Crystal record: Zr2Ta2TiSe10 (P3m1)

This crystal was derived from Hf2Ta2TiSe10 (P3m1; itself made from HfSe2 by substitution) by replacing Hf by Zr.

Method
We optimised the atoms and lattice with plane-wave rev-vdW-DF2 in VASP, keeping the symmetry.

Computing times, on virtual CPUs of a shared server
Method | k-points | One run
rev-vdW-DF2 (VASP) | 10×10×1 | 4 min on 8 CPUs
One run is the wall time to compute the 15-atom cell from scratch, at fixed geometry with those k-points, plus any analysis of its bands, orbitals and charges, which differs between methods.

The density of states is a broadened average over interpolated bands, and can be 20% or more from the value at the Fermi level itself.

Properties
Property | rev-vdW-DF2
Formation energy (eV/atom) | −1.068
Volume per atom (Å³) | 22.92
Density of states within 0.4 eV of E_F (states/eV per atom) | 0.38

It has no band gap in rev-vdW-DF2, and the states at the Fermi level are mainly Ta d and Se p.

Structure
The crystal is trigonal (P3m1). Its primitive cell in extended XYZ format, in Å:
15
Lattice="3.5938 0 0 -1.7969 3.1123 0 0 0 30.7385" pbc="T T T"
Ti 0 0 12.318
Se 1.797 1.037 4.537
Se 0 2.075 1.63
Se 1.797 1.037 10.804
Se 0 2.075 7.89
Se 1.797 1.037 16.751
Se 0 2.075 13.843
Se 1.797 1.037 22.882
Se 0 2.075 19.974
Se 1.797 1.037 29.145
Se 0 2.075 26.237
Zr 0 0 6.218
Zr 0 0 24.559
Ta 0 0 0.019
Ta 0 0 18.361